Computed properties of ZrPt6Zn5 (Cmmm)

The starting structure is a calculated one from the Alexandria database (agm006136304).

The geometry is from r2SCAN (our DFT code, 500 eV cutoff) under symmetry constraints. Single-point runs followed with the hybrid HISS (our DFT code). Values from PBEsol (our DFT code) and the machine-learned potential PET-OMAD-S follow a separate relaxation.

Computing times, on virtual CPUs of a shared AMD EPYC server
Method | k-points | One run
r2SCAN (our DFT code) | 8×8×4 | 1.7 min on 1 CPU
r2SCAN (VASP) | 8×8×4 | not given
PBEsol (our DFT code) | 8×8×4 | 61 s on 1 CPU
r2SCAN+SOC (our DFT code) | 8×8×4 | 1.9 min on 4 CPUs
HSE06 (our DFT code) | 8×8×4 | 57 s on 12 CPUs
HISS (our DFT code) | 8×8×4 | 81 s on 12 CPUs
PET-OMAD-S | n/a | under 1 s on 1 CPU
One run is the wall time to compute the 12-atom cell from scratch, at fixed geometry with those k-points, plus any analysis of its bands, orbitals and charges, which differs between methods.

HISS tends to make a metal's bands too wide and its moments too large, so a GGA is often nearer to measurement. HISS is a doubly range-separated hybrid on PBE, with exact exchange only at middle range. The density of states is a broadened average over interpolated bands, and can be 20% or more from the value at the Fermi level itself.

Property | Method and value
Formation energy (eV/atom) | r2SCAN gives −0.726, PBEsol gives −0.665, PET-OMAD-S gives −0.677
Volume per atom (Å³) | r2SCAN gives 14.87, PBEsol gives 14.64, PET-OMAD-S gives 14.61
Bulk modulus (GPa) | PBEsol gives 199, PET-OMAD-S gives 184
Density of states within 0.4 eV of E_F (states/eV per atom) | r2SCAN gives 0.24, PBEsol gives 0.26, HISS gives 0.19
Shear modulus (GPa) | PBEsol gives 73, PET-OMAD-S gives 66
Debye temperature from elasticity (K) | PBEsol gives 301, PET-OMAD-S gives 287
Highest phonon at Γ (cm⁻¹) | PBEsol gives 231, PET-OMAD-S gives 229

It has no band gap in r2SCAN. It has none in HSE06 or HISS either.

At 0 K, PBEsol finds no imaginary vibration at the zone centre.

{"space_group": "Cmmm (No. 65)", "abc_angstrom": [4.076, 12.12, 7.226], "angles": [90, 90, 90], "sites": [["Zn", "2d", 0, 0, 0.5], ["Zn", "4i", 0, 0.3268, 0], ["Zn", "4j", 0, 0.337, 0.5], ["Zr", "2a", 0, 0, 0], ["Pt", "4l", 0, 0.5, 0.257], ["Pt", "8n", 0, 0.1689, 0.2571]]}